Relaxed structures from a DFT study of Y on C's site in SiC (F-43m)

They can include metastable forms and reference structures, such as a clean host or a free molecule. Learned potentials proposed many of the starting structures, and made any amorphous part.

A periodic cell (C35Si36Y, atomic moments summing to 1.5 μB), relaxed in r2SCAN:
72
Lattice="0 -4.3567 8.7134 8.7134 0 4.3567 -4.3567 8.7134 0" pbc="T T T"
Y 1.084 1.964 1.065
C -1.113 3.289 1.071
Si 2.206 -0.164 2.202
Si -2.217 4.387 2.195
Si 0.011 6.519 2.169
Si -0.577 2.645 2.749
C 3.262 1.062 3.247
C 1.057 -1.154 3.291
C -1.153 1.015 3.317
C 1.105 3.288 3.265
C 3.277 5.431 3.264
C -1.094 5.464 3.265
C 1.1 7.604 3.253
Si 4.37 -0.016 4.338
Si 2.183 2.158 4.343
Si 4.357 4.335 4.349
Si 2.169 6.502 4.345
Si 4.318 8.543 4.316
Si -0.005 -0.034 4.363
Si 6.529 2.152 4.351
Si -0.036 4.369 4.383
Si -2.186 6.516 4.369
C 3.275 -1.098 5.4
C 1.079 1.086 5.413
C 5.453 1.076 5.44
C 3.264 3.251 5.418
C 1.104 5.418 5.418
C 5.427 5.437 5.435
C 3.226 7.554 5.446
C -1.099 3.246 5.472
C -3.265 5.417 5.455
Si -0.005 -2.209 6.516
Si 2.21 0.034 6.476
Si 6.537 -0.025 6.508
Si -0.002 2.167 6.525
Si 4.355 2.183 6.507
Si -2.191 4.324 6.535
Si 2.178 4.329 6.516
Si 0.063 6.538 6.464
Si 4.328 6.502 6.533
C 1.079 -1.065 7.586
C 5.482 -1.107 7.609
C -1.102 1.065 7.596
C 3.273 1.114 7.601
C -3.264 3.194 7.581
C 1.094 3.243 7.609
C 5.407 3.26 7.624
C -1.033 5.372 7.556
C 3.255 5.411 7.619
Si 2.759 -1.706 8.115
Si 6.542 -2.201 8.707
Si 4.388 0.018 8.668
Si -0.012 0.054 8.695
Si -2.179 2.145 8.7
Si 2.188 2.18 8.7
Si 0.009 4.322 8.707
Si 4.338 4.342 8.721
Si 6.477 2.181 8.768
C 5.439 -3.291 9.785
C 3.288 -1.076 9.797
C 7.621 -1.12 9.805
C 1.1 1.081 9.788
C 5.43 1.061 9.807
C -1.061 3.202 9.772
C 3.265 3.246 9.803
Si 4.36 -2.21 10.871
Si 2.199 0.048 10.882
Si 6.528 -0.032 10.875
Si 4.347 2.145 10.866
Si 2.177 4.335 10.873
C 7.63 -3.293 11.978
C 5.443 -1.115 11.97

A periodic cell (C35Si36Y, charge -1), relaxed in r2SCAN:
72
Lattice="0 -4.3567 8.7134 8.7134 0 4.3567 -4.3567 8.7134 0" pbc="T T T"
C -1.129 3.316 1.06
Si 2.206 -0.019 2.193
Si -2.206 4.376 2.219
Si 0 6.536 2.175
Si -0.572 2.643 2.739
C 1.12 3.262 3.249
C 1.079 -1.128 3.276
C -1.147 0.999 3.314
C 3.333 1.062 3.309
C 3.269 5.412 3.255
C -1.092 5.476 3.266
C 1.109 7.604 3.254
Si 0.012 -0.031 4.348
Si 2.199 2.155 4.327
Si 4.361 4.339 4.349
Si -2.174 6.54 4.346
Si 2.153 6.478 4.335
Si 4.299 8.482 4.308
Si 4.398 -0.016 4.354
Si 6.522 2.163 4.358
Si -0.044 4.341 4.357
C 3.288 -1.091 5.394
C 1.091 1.092 5.41
C 3.271 3.254 5.422
C 1.096 5.399 5.418
C 5.427 5.447 5.441
C 3.195 7.52 5.446
C 5.473 1.075 5.47
C -1.103 3.236 5.473
C -3.256 5.426 5.451
Si 0.007 -2.195 6.517
Si 2.231 0.024 6.491
Si 6.546 -0.046 6.527
Si 0.004 2.17 6.526
Si 4.358 2.194 6.529
Si -2.192 4.31 6.536
Si 2.183 4.332 6.525
Si 0.043 6.531 6.479
Si 4.34 6.517 6.544
C 5.487 -1.126 7.607
C 1.079 -1.04 7.57
C -1.1 1.077 7.597
C 3.277 1.124 7.607
C -3.269 3.171 7.558
C 1.094 3.249 7.616
C 5.399 3.27 7.636
C -1.046 5.357 7.559
C 3.261 5.42 7.628
Si 2.759 -1.703 8.133
Si 6.546 -2.194 8.704
Si 4.37 -0.02 8.656
Si -0.009 0.067 8.687
Si -2.18 2.16 8.706
Si 2.193 2.187 8.698
Si 6.486 2.177 8.744
Si -0.001 4.323 8.711
Si 4.338 4.341 8.719
Y 0.905 -2.419 9.609
C 5.446 -3.288 9.793
C 3.276 -1.106 9.828
C 7.629 -1.113 9.807
C 5.424 1.045 9.8
C 1.103 1.089 9.793
C -1.071 3.224 9.786
C 3.263 3.254 9.812
Si 4.359 -2.214 10.895
Si 2.186 0.001 10.879
Si 6.528 -0.027 10.88
Si 4.346 2.127 10.859
Si 2.19 4.344 10.899
C 7.641 -3.278 11.991
C 5.449 -1.111 11.976

A periodic cell (C35Si36Y, charge -1, atomic moments summing to 0.9 μB), relaxed in r2SCAN:
72
Lattice="0 -4.3567 8.7134 8.7134 0 4.3567 -4.3567 8.7134 0" pbc="T T T"
Y 1.09 1.988 1.075
C -1.114 3.293 1.059
Si 2.205 -0.166 2.197
Si -2.201 4.367 2.211
Si 0.011 6.517 2.17
Si -0.576 2.644 2.746
C 3.264 1.063 3.245
C 1.058 -1.158 3.29
C -1.154 1.004 3.321
C 1.114 3.293 3.268
C 3.278 5.434 3.265
C -1.095 5.475 3.267
C 1.103 7.603 3.251
Si 4.372 -0.016 4.335
Si 2.181 2.158 4.342
Si 2.165 6.498 4.349
Si 4.318 8.547 4.318
Si -0.005 -0.036 4.362
Si 6.531 2.156 4.351
Si 4.359 4.338 4.352
Si -0.048 4.354 4.371
Si -2.182 6.518 4.368
C 3.279 -1.094 5.386
C 1.087 1.078 5.416
C 5.454 1.077 5.441
C 3.263 3.253 5.415
C 1.092 5.422 5.419
C 5.432 5.431 5.443
C 3.226 7.554 5.442
C -1.103 3.245 5.483
C -3.266 5.416 5.455
Si -0.004 -2.208 6.52
Si 2.226 0.016 6.49
Si 6.544 -0.029 6.512
Si -0.002 2.166 6.521
Si 4.351 2.191 6.51
Si -2.189 4.32 6.54
Si 2.172 4.334 6.511
Si 0.047 6.547 6.478
Si 4.327 6.5 6.532
C 1.072 -1.065 7.586
C 5.493 -1.109 7.605
C -1.102 1.065 7.595
C 3.274 1.126 7.599
C -3.267 3.192 7.584
C 1.093 3.243 7.609
C 5.394 3.265 7.628
C -1.033 5.363 7.554
C 3.253 5.413 7.619
Si 2.764 -1.703 8.12
Si 6.544 -2.195 8.702
Si -0.015 0.05 8.692
Si 4.374 0.002 8.653
Si -2.182 2.14 8.702
Si 2.192 2.183 8.697
Si 0.005 4.322 8.704
Si 4.332 4.339 8.72
Si 6.491 2.19 8.752
C 5.438 -3.289 9.783
C 3.291 -1.068 9.812
C 7.622 -1.122 9.808
C 1.103 1.081 9.786
C 5.429 1.065 9.796
C -1.06 3.197 9.772
C 3.263 3.246 9.808
Si 4.357 -2.204 10.87
Si 2.203 0.044 10.886
Si 6.523 -0.026 10.867
Si 4.35 2.141 10.863
Si 2.175 4.335 10.872
C 7.624 -3.294 11.976
C 5.444 -1.114 11.97

A periodic cell (C71Si72Y, charge +1), relaxed in r2SCAN:
144
Lattice="-8.7134 -6.535 6.535 -8.7134 -6.535 -6.535 8.7134 -6.535 6.535" pbc="T T T"
Si -5.976 -7.11 -3.882
C -9.797 -9.8 -3.264
C -7.629 -7.626 -3.245
C -5.403 -5.455 -3.195
Si -8.715 -10.89 -2.176
Si -10.887 -8.707 -2.181
Si -6.516 -8.762 -2.12
Si -4.297 -6.559 -2.107
Si -8.705 -6.529 -2.131
C -9.807 -11.968 -1.081
C -5.438 -11.982 -1.082
C -11.979 -9.798 -1.091
C -7.627 -9.818 -1.069
C -3.261 -9.8 -1.087
C -9.799 -7.625 -1.085
C -5.441 -7.632 -1.052
C -3.243 -5.435 -1.067
Si -8.718 -13.043 0.018
Si -10.891 -10.879 0.003
Si -6.526 -10.901 0.011
Si -2.178 -10.904 -0.012
Si -8.712 -8.715 0.013
Si -4.35 -8.725 0.014
Si -6.532 -6.545 0.033
Si -2.157 -6.521 0.006
Si -4.355 -4.358 0.017
Si -2.191 -2.195 -0.005
C -1.146 -9.726 1.04
C -9.806 -14.145 1.091
C -5.441 -14.148 1.093
C -11.983 -11.978 1.093
C -7.623 -11.967 1.094
C -3.254 -11.98 1.093
C -9.803 -9.799 1.093
C -5.437 -9.81 1.093
C -7.621 -7.635 1.1
C -3.294 -7.58 1.078
C 1.086 -7.618 1.094
C -5.457 -5.435 1.094
C -1.075 -5.434 1.086
C -3.28 -3.276 1.089
C 1.099 -3.262 1.094
C -1.127 -1.135 1.084
Y 1.303 -11.764 1.925
Si -8.719 -15.235 2.18
Si -4.352 -15.243 2.175
Si -10.881 -13.061 2.184
Si -6.533 -13.054 2.173
Si -2.176 -13.087 2.161
Si -13.049 -10.89 2.182
Si -8.71 -10.884 2.183
Si -4.356 -10.898 2.179
Si -10.889 -8.712 2.183
Si -6.528 -8.725 2.181
Si 2.174 -8.686 2.181
Si -2.248 -8.624 2.181
Si -8.709 -6.545 2.187
Si -4.37 -6.51 2.181
Si 0 -6.512 2.181
Si 2.182 -4.366 2.178
Si -2.168 -4.348 2.167
Si -0.012 -2.182 2.162
Si -0.571 -10.336 2.646
C -7.627 -14.13 3.246
C -3.248 -5.434 3.246
C -5.443 -16.326 3.26
C -11.946 -14.168 3.279
C -3.262 -14.156 3.27
C -9.804 -11.97 3.267
C -5.438 -11.983 3.269
C -1.089 -11.988 3.291
C -11.985 -9.801 3.274
C -7.617 -9.81 3.266
C -3.285 -9.791 3.271
C 1.077 -9.755 3.341
C -9.801 -7.629 3.271
C -5.441 -7.625 3.254
C -1.095 -7.586 3.277
C 3.264 -7.623 3.274
C 1.092 -5.44 3.274
C 3.281 -3.29 3.272
Si -6.536 -15.211 4.317
Si -8.71 -13.055 4.349
Si -6.532 -6.549 4.341
Si -4.326 -4.344 4.32
Si -10.866 -15.259 4.366
Si -4.357 -13.076 4.356
Si -10.882 -10.885 4.362
Si -6.529 -10.894 4.354
Si -2.221 -10.873 4.415
Si -8.706 -8.719 4.352
Si -4.372 -8.702 4.363
Si 4.359 -8.708 4.359
Si -0.022 -8.646 4.427
Si -2.185 -6.505 4.364
Si 2.18 -6.521 4.364
Si 4.372 -4.374 4.368
Si 2.185 -10.881 4.458
C -7.645 -16.275 5.367
C -5.451 -14.16 5.445
C -9.795 -14.146 5.443
C -7.618 -11.978 5.446
C -9.797 -9.801 5.445
C -5.442 -9.806 5.448
C -7.611 -7.644 5.422
C -3.261 -7.622 5.441
C 5.443 -7.626 5.444
C -5.382 -5.464 5.364
C -3.28 -11.991 5.46
C 1.09 -11.98 5.486
C -1.092 -9.793 5.481
C 3.276 -9.784 5.466
C 1.093 -7.588 5.477
Si -6.475 -17.368 6.301
Si -4.365 -15.254 6.531
Si -8.7 -15.224 6.515
Si -6.532 -13.066 6.531
Si -2.179 -13.077 6.544
Si -8.706 -10.886 6.529
Si -4.365 -10.899 6.539
Si -6.542 -8.719 6.523
Si -2.18 -8.7 6.548
Si -8.73 -6.553 6.518
Si -4.335 -6.52 6.515
Si 4.364 -6.536 6.537
Si -0.006 -10.885 6.567
Si 2.177 -8.695 6.555
C -5.472 -16.357 7.63
C -3.27 -14.166 7.626
C -5.448 -11.984 7.625
C -1.082 -11.996 7.63
C -3.234 -9.842 7.614
C 1.086 -9.79 7.632
C -5.369 -7.681 7.579
Si -4.358 -13.072 8.711
Si -2.164 -10.917 8.72
Si 2.174 -10.882 8.719
Si -4.269 -8.789 8.719
C -3.271 -11.991 9.798
C 1.091 -11.981 9.804
C -1.089 -9.806 9.791
Si -2.179 -13.075 10.89
Si -0.012 -10.894 10.879
C -1.107 -11.976 11.956

A periodic cell (C71Si72Y, charge +3), relaxed in r2SCAN:
144
Lattice="-8.7134 -6.535 6.535 -8.7134 -6.535 -6.535 8.7134 -6.535 6.535" pbc="T T T"
C -9.855 -7.654 -5.413
Si -6.069 -7.113 -3.784
C -7.666 -7.702 -3.189
C -5.378 -5.467 -3.249
Si -10.87 -8.7 -2.191
Si -6.539 -8.808 -2.083
Si -4.271 -6.559 -2.117
C -14.091 -11.957 -1.107
C -11.937 -9.793 -1.098
C -3.283 -9.794 -1.097
C -9.799 -7.622 -1.082
C -5.441 -7.633 -1.07
C -3.238 -5.434 -1.065
C -7.641 -9.845 -1.048
Si -10.85 -10.882 -0.009
Si -6.531 -10.911 0.019
Si -2.226 -10.876 -0.015
Si -8.711 -8.712 0.015
Si -4.355 -8.721 0.016
Si -0.01 -8.687 -0.002
Si -6.534 -6.539 0.012
Si -2.162 -6.531 0.016
Si -4.361 -4.362 0.002
Si -2.207 -2.199 -0.005
Y -15.337 -11.985 1.092
C -11.932 -11.98 1.089
C -7.625 -11.98 1.089
C -3.276 -11.98 1.088
C -9.794 -9.796 1.1
C -5.449 -9.802 1.098
C -1.141 -9.771 1.056
C -7.618 -7.624 1.095
C -3.277 -7.612 1.09
C 1.097 -7.63 1.079
C -5.449 -5.445 1.089
C -1.068 -5.445 1.089
C -3.277 -3.278 1.087
C 1.097 -3.26 1.097
Si -10.85 -13.078 2.187
Si -2.226 -13.084 2.192
Si -6.531 -13.049 2.158
Si -12.96 -10.882 2.188
Si -8.703 -10.88 2.188
Si -4.363 -10.888 2.181
Si -0.221 -10.875 2.193
Si -10.869 -8.7 2.183
Si -6.533 -8.707 2.188
Si -2.208 -8.691 2.182
Si 2.181 -8.707 2.154
Si -8.702 -6.533 2.178
Si -4.361 -6.528 2.176
Si 0.011 -6.534 2.177
Si -2.162 -4.359 2.162
Si 2.179 -4.367 2.181
Si -0.01 -2.203 2.179
C -7.641 -14.115 3.226
C 1.099 -9.89 3.18
C -3.238 -5.455 3.243
C -11.937 -14.167 3.276
C -3.283 -14.166 3.275
C -9.794 -11.968 3.272
C -5.448 -11.972 3.267
C -1.14 -12.013 3.296
C -11.96 -9.786 3.283
C -7.619 -9.777 3.292
C -3.273 -9.799 3.27
C -9.791 -7.609 3.279
C -5.449 -7.61 3.284
C -1.077 -7.637 3.253
C 3.265 -7.639 3.255
C 1.095 -5.45 3.267
C -1.086 -3.274 3.266
C 3.274 -3.283 3.272
Si -6.538 -15.152 4.26
Si -4.353 -13.053 4.349
Si -0.005 -8.735 4.333
Si -2.155 -6.539 4.344
Si 2.181 -6.542 4.35
Si -4.271 -4.33 4.294
Si -10.87 -15.26 4.368
Si -8.713 -13.054 4.357
Si -0.009 -13.071 4.381
Si -10.869 -10.886 4.369
Si -6.533 -10.883 4.362
Si -2.207 -10.887 4.377
Si 2.181 -10.918 4.362
Si -8.719 -8.69 4.379
Si -4.363 -8.712 4.356
Si 4.35 -8.713 4.356
Si -6.532 -6.507 4.351
Si 0.001 -4.371 4.355
Si 4.36 -4.372 4.363
C -9.854 -18.482 5.416
C -7.666 -16.257 5.366
C -9.8 -14.15 5.447
C -5.44 -14.141 5.44
C -7.619 -11.975 5.445
C 1.097 -11.991 5.44
C -1.078 -9.816 5.432
C 3.265 -9.815 5.428
C -3.246 -7.639 5.429
C 1.094 -7.647 5.42
C 5.44 -7.626 5.442
C -1.08 -5.456 5.44
C 3.266 -5.453 5.445
C -3.275 -11.979 5.454
C -9.791 -9.788 5.459
C -5.448 -9.786 5.457
C -7.614 -7.535 5.533
Si -6.071 -16.847 5.962
Si -4.271 -15.187 6.512
Si -6.534 -13.057 6.532
Si -2.161 -13.052 6.536
Si -8.702 -10.891 6.535
Si -4.361 -10.895 6.539
Si 0.012 -10.891 6.534
Si -2.155 -8.725 6.53
Si 2.18 -8.718 6.525
Si 8.492 -6.55 6.519
Si -4.246 -6.543 6.526
Si 0.01 -6.545 6.525
Si 4.351 -6.537 6.531
Si -6.532 -8.718 6.559
C -5.377 -16.318 7.606
C -3.238 -14.132 7.634
C -5.449 -11.98 7.624
C -1.067 -11.98 7.623
C -3.238 -9.829 7.613
C 1.095 -9.8 7.618
C -5.376 -7.643 7.641
C -1.081 -7.629 7.613
C 3.265 -7.623 7.614
Si -4.361 -13.065 8.708
Si -2.16 -10.908 8.711
Si 2.18 -10.886 8.701
Si -4.27 -8.774 8.735
Si 0.002 -8.713 8.698
Si 4.359 -8.704 8.696
C -3.275 -11.981 9.793
C 1.097 -11.969 9.808
C -1.085 -9.802 9.794
C 3.273 -9.792 9.782
Si -2.206 -13.073 10.87
Si -0.01 -10.889 10.866

A periodic cell (C71Si72Y, atomic moments summing to 0.7 μB), relaxed in r2SCAN:
144
Lattice="-8.7134 -6.535 6.535 -8.7134 -6.535 -6.535 8.7134 -6.535 6.535" pbc="T T T"
Si -6.501 -6.685 -4.316
C -5.443 -9.807 -3.252
C -5.454 -5.451 -3.27
C -7.639 -7.678 -3.229
Si -8.722 -10.897 -2.166
Si -4.351 -10.894 -2.172
Si -10.868 -8.707 -2.183
Si -6.537 -8.74 -2.152
Si -8.71 -6.55 -2.161
Si -4.359 -6.544 -2.174
C -9.805 -11.982 -1.073
C -5.437 -11.976 -1.083
C -11.923 -9.795 -1.097
C -7.631 -9.818 -1.072
C -3.258 -9.802 -1.084
C -9.797 -7.623 -1.077
C -5.45 -7.629 -1.089
C -3.276 -5.444 -1.09
Si -8.717 -13.064 0.014
Si -4.351 -13.064 0.002
Si -10.877 -10.884 0.003
Si -6.536 -10.897 0.006
Si -2.182 -10.897 0.006
Si -8.718 -8.719 0.009
Si -4.356 -8.711 0.002
Si -6.54 -6.542 0
Si -2.191 -6.525 0.003
Si -4.369 -4.361 0.002
Si -2.191 -2.206 -0.007
C -9.808 -14.148 1.103
C -5.438 -14.149 1.081
C -11.988 -11.976 1.086
C -7.623 -11.98 1.092
C -3.258 -11.976 1.098
Y 1.08 -11.045 1.083
C -9.803 -9.802 1.104
C -5.444 -9.804 1.081
C -1.106 -9.757 1.078
C -7.625 -7.63 1.091
C -3.279 -7.613 1.088
C 1.089 -7.594 1.092
C -5.457 -5.453 1.082
C -1.083 -5.441 1.074
C -3.268 -3.284 1.078
C 1.09 -3.273 1.093
C -1.124 -1.144 1.105
Si -8.712 -15.242 2.179
Si -10.896 -13.063 2.183
Si -6.53 -13.064 2.169
Si -2.186 -13.088 2.18
Si -13.066 -10.898 2.178
Si -8.712 -10.898 2.176
Si -4.371 -10.885 2.181
Si -10.893 -8.71 2.181
Si -6.53 -8.718 2.173
Si -2.214 -8.671 2.231
Si 2.194 -8.635 2.197
Si -8.707 -6.543 2.184
Si -4.368 -6.531 2.175
Si -0.009 -6.504 2.192
Si -2.17 -4.361 2.165
Si 2.178 -4.354 2.193
Si -0.009 -2.206 2.19
Si -0.595 -10.382 2.785
C -3.254 -5.447 3.241
C -9.796 -16.335 3.275
C -11.983 -14.16 3.269
C -3.269 -14.166 3.267
C -7.621 -14.144 3.256
C -9.809 -11.976 3.268
C -5.442 -11.983 3.258
C -1.14 -12.045 3.324
C -11.99 -9.801 3.269
C -7.617 -9.818 3.254
C -3.326 -9.795 3.282
C 1.11 -9.76 3.289
C -9.798 -7.63 3.273
C -5.451 -7.624 3.262
C -1.097 -7.565 3.282
C 3.279 -7.605 3.288
C 1.092 -5.44 3.28
C -1.091 -3.282 3.268
Si -6.485 -15.21 4.323
Si -8.708 -13.057 4.344
Si -4.345 -13.048 4.35
Si -6.526 -10.896 4.349
Si -8.71 -8.742 4.334
Si -6.538 -6.551 4.345
Si -4.306 -4.327 4.301
Si -10.893 -15.248 4.355
Si -10.898 -10.895 4.355
Si -2.228 -10.863 4.418
Si 2.174 -10.897 4.368
Si -4.38 -8.707 4.368
Si -0.049 -8.677 4.397
Si 4.358 -8.713 4.365
Si -2.187 -6.512 4.369
Si 2.174 -6.522 4.377
C -7.643 -16.294 5.428
C -9.815 -14.139 5.432
C -5.437 -14.1 5.438
C -7.625 -11.974 5.44
C 1.083 -11.976 5.447
C -9.804 -9.809 5.435
C 3.263 -9.801 5.444
C -7.608 -7.681 5.411
C -5.396 -5.51 5.393
C -9.789 -18.523 5.459
C -3.281 -11.981 5.479
C -5.444 -9.817 5.452
C -1.1 -9.796 5.513
C -3.265 -7.628 5.452
C 1.087 -7.611 5.464
C 5.45 -7.626 5.45
Si -5.937 -16.916 5.936
Si -8.728 -15.167 6.522
Si -4.321 -15.207 6.49
Si -2.167 -13.064 6.544
Si -6.524 -13.04 6.528
Si -8.712 -10.889 6.527
Si -6.526 -8.741 6.531
Si 2.178 -8.71 6.541
Si -8.747 -6.696 6.5
Si -4.348 -6.55 6.539
Si -4.364 -10.894 6.555
Si -0.006 -10.886 6.558
Si -2.184 -8.709 6.566
C -5.43 -16.295 7.642
C -3.257 -14.146 7.631
C -5.45 -11.975 7.644
C -1.078 -11.988 7.638
C -3.265 -9.815 7.641
C 1.089 -9.797 7.628
C -5.413 -7.676 7.614
Si -4.345 -13.059 8.718
Si -2.166 -10.894 8.717
Si 2.185 -10.886 8.696
Si -4.344 -8.738 8.726
Si 4.364 -8.711 8.686
C 3.278 -9.794 9.741
C -3.257 -11.979 9.81
C 1.096 -11.976 9.808
Si -2.174 -13.079 10.894
Si 0.004 -10.896 10.885

A periodic cell (C71Si72Y, charge +2, atomic moments summing to 0.7 μB), relaxed in r2SCAN:
144
Lattice="-8.7134 -6.535 6.535 -8.7134 -6.535 -6.535 8.7134 -6.535 6.535" pbc="T T T"
Si -6.08 -7.111 -3.79
C -7.672 -7.706 -3.186
C -5.393 -5.463 -3.244
Si -10.873 -8.702 -2.191
Si -6.542 -8.807 -2.084
Si -4.286 -6.56 -2.118
C -11.947 -9.794 -1.099
C -3.274 -9.799 -1.094
C -9.801 -7.624 -1.08
C -5.443 -7.638 -1.064
C -3.245 -5.438 -1.067
C -7.642 -9.847 -1.047
Si -10.863 -10.884 -0.009
Si -6.53 -10.913 0.019
Si -2.199 -10.884 -0.011
Si -8.716 -8.715 0.014
Si -4.35 -8.725 0.017
Si -0.015 -8.69 0.003
Si -6.537 -6.54 0.011
Si -2.166 -6.532 0.014
Si -4.362 -4.36 0.004
Si -2.197 -2.196 -0.006
Y -15.406 -11.963 1.109
C -11.948 -11.981 1.088
C -7.627 -11.982 1.087
C -3.266 -11.981 1.088
C -9.803 -9.8 1.096
C -5.445 -9.807 1.095
C -1.137 -9.765 1.067
C -7.621 -7.628 1.093
C -3.278 -7.611 1.091
C 1.094 -7.627 1.081
C -5.452 -5.446 1.088
C -1.073 -5.446 1.089
C -3.275 -3.28 1.085
C 1.094 -3.265 1.094
C -1.132 -1.123 1.107
Si -10.863 -13.078 2.184
Si -6.53 -13.05 2.156
Si -2.2 -13.079 2.185
Si -12.982 -10.883 2.186
Si -8.708 -10.889 2.179
Si -4.354 -10.891 2.178
Si -0.161 -10.858 2.211
Si -10.877 -8.703 2.18
Si -6.534 -8.716 2.182
Si -2.201 -8.694 2.182
Si 2.172 -8.701 2.173
Si -8.707 -6.537 2.177
Si -4.364 -6.531 2.173
Si 0.006 -6.535 2.18
Si -2.167 -4.359 2.163
Si 2.175 -4.368 2.18
Si -0.014 -2.2 2.172
C -7.642 -14.114 3.223
C 1.093 -9.825 3.246
C -3.246 -5.454 3.245
C -11.947 -14.168 3.275
C -3.274 -14.163 3.269
C -9.802 -11.972 3.268
C -5.444 -11.975 3.262
C -1.136 -12.001 3.303
C -11.969 -9.79 3.28
C -7.623 -9.801 3.269
C -3.272 -9.799 3.27
C -9.796 -7.619 3.27
C -5.447 -7.617 3.274
C -1.083 -7.63 3.261
C 3.268 -7.631 3.26
C 1.092 -5.45 3.269
C -1.088 -3.277 3.266
C 3.271 -3.289 3.276
Si -6.542 -15.154 4.261
Si -4.349 -13.053 4.345
Si -6.544 -6.53 4.344
Si -2.164 -6.539 4.347
Si -4.287 -4.332 4.296
Si -10.873 -15.26 4.367
Si -8.717 -13.055 4.354
Si -0.015 -13.066 4.378
Si -10.877 -10.889 4.366
Si -6.534 -10.889 4.353
Si -2.2 -10.888 4.374
Si 2.172 -10.899 4.369
Si -8.713 -8.713 4.356
Si -4.364 -8.716 4.353
Si 0.001 -8.717 4.352
Si 4.351 -8.711 4.358
Si 2.18 -6.538 4.357
Si -0.004 -4.372 4.357
Si 4.365 -4.374 4.365
C -7.672 -16.255 5.363
C -9.802 -14.15 5.445
C -5.443 -14.136 5.435
C -7.622 -11.977 5.441
C 1.094 -11.989 5.443
C -9.796 -9.798 5.449
C -1.083 -9.807 5.44
C 3.268 -9.81 5.437
C -3.258 -7.635 5.433
C 1.092 -7.629 5.439
C 5.444 -7.627 5.441
C -1.088 -5.455 5.443
C 3.27 -5.452 5.448
C -5.4 -5.431 5.426
C -3.275 -11.979 5.455
C -5.447 -9.797 5.451
C -7.622 -7.61 5.457
Si -6.08 -16.853 5.964
Si -4.285 -15.188 6.513
Si -6.538 -13.057 6.531
Si -2.165 -13.053 6.535
Si -8.708 -10.892 6.531
Si -4.364 -10.898 6.536
Si 0.007 -10.888 6.534
Si -6.543 -8.725 6.536
Si -2.165 -8.722 6.53
Si 2.18 -8.711 6.529
Si 8.571 -6.567 6.502
Si -4.275 -6.542 6.527
Si 0.006 -6.539 6.53
Si 4.36 -6.536 6.532
C -5.39 -16.312 7.611
C -3.244 -14.133 7.631
C -5.452 -11.981 7.623
C -1.071 -11.98 7.622
C -3.246 -9.827 7.614
C 1.093 -9.798 7.618
C -5.397 -7.645 7.632
C -1.089 -7.626 7.614
C 3.269 -7.62 7.615
Si -4.362 -13.063 8.71
Si -2.165 -10.907 8.711
Si 2.176 -10.887 8.7
Si -4.286 -8.773 8.733
Si -0.003 -8.711 8.697
Si 4.364 -8.703 8.694
C -3.273 -11.983 9.791
C 1.094 -11.973 9.804
C -1.087 -9.802 9.791
C 3.27 -9.789 9.777
Si -2.196 -13.073 10.873
Si -0.014 -10.896 10.868
C -1.131 -11.961 11.946
